Relaxed structures: Hf2TaS2Se4

In Hf2TaS2Se4, every Ta atom was replaced by V, W or Re. Each began in the structure of Hf2TaS2Se4, and the atoms and the lattice relaxed within its symmetry.

Hf2TaS2Se4 (P3m1), relaxed in rev-vdW-DF2 (VASP):
{"group": "P3m1", "cell": {"a": 3.607, "c": 18.212}, "sites": [["Hf", "1a", 0, 0, 0.344], ["Hf", "1a", 0, 0, 0.9991], ["S", "1b", "1/3", "2/3", 0.4227], ["S", "1c", "2/3", "1/3", 0.58], ["Se", "1b", "1/3", "2/3", 0.0888], ["Se", "1b", "1/3", "2/3", 0.7463], ["Se", "1c", "2/3", "1/3", 0.2529], ["Se", "1c", "2/3", "1/3", 0.9089], ["Ta", "1a", 0, 0, 0.6572]]}

Hf2VS2Se4 (P3m1), spin-polarized, unstable to distortion according to a learned potential, relaxed in rev-vdW-DF2 (VASP):
{"group": "P3m1", "cell": {"a": 3.598, "c": 17.886}, "sites": [["Hf", "1a", 0, 0, 0.3476], ["Hf", "1a", 0, 0, 0.9958], ["S", "1b", "1/3", "2/3", 0.4277], ["S", "1c", "2/3", "1/3", 0.5874], ["Se", "1b", "1/3", "2/3", 0.0878], ["Se", "1b", "1/3", "2/3", 0.7403], ["Se", "1c", "2/3", "1/3", 0.2545], ["Se", "1c", "2/3", "1/3", 0.904], ["V", "1a", 0, 0, 0.6549]]}

Hf2WS2Se4 (P3m1), unstable to distortion according to a learned potential, relaxed in rev-vdW-DF2 (VASP):
{"group": "P3m1", "cell": {"a": 3.575, "c": 18.095}, "sites": [["Hf", "1a", 0, 0, 0.346], ["Hf", "1a", 0, 0, 0.9976], ["S", "1b", "1/3", "2/3", 0.4261], ["S", "1c", "2/3", "1/3", 0.5815], ["Se", "1b", "1/3", "2/3", 0.0888], ["Se", "1b", "1/3", "2/3", 0.7441], ["Se", "1c", "2/3", "1/3", 0.2537], ["Se", "1c", "2/3", "1/3", 0.9061], ["W", "1a", 0, 0, 0.6561]]}

Hf2VS2Se4 (P3m1), held on the lattice of Hf2TaS2Se4, spin-polarized, relaxed in rev-vdW-DF2 (VASP):
{"group": "P3m1", "cell": {"a": 3.607, "c": 18.21}, "sites": [["Hf", "1a", 0, 0, 0.3475], ["Hf", "1a", 0, 0, 0.9962], ["S", "1b", "1/3", "2/3", 0.4261], ["S", "1c", "2/3", "1/3", 0.5884], ["Se", "1b", "1/3", "2/3", 0.0864], ["Se", "1b", "1/3", "2/3", 0.7387], ["Se", "1c", "2/3", "1/3", 0.2561], ["Se", "1c", "2/3", "1/3", 0.9061], ["V", "1a", 0, 0, 0.6546]]}
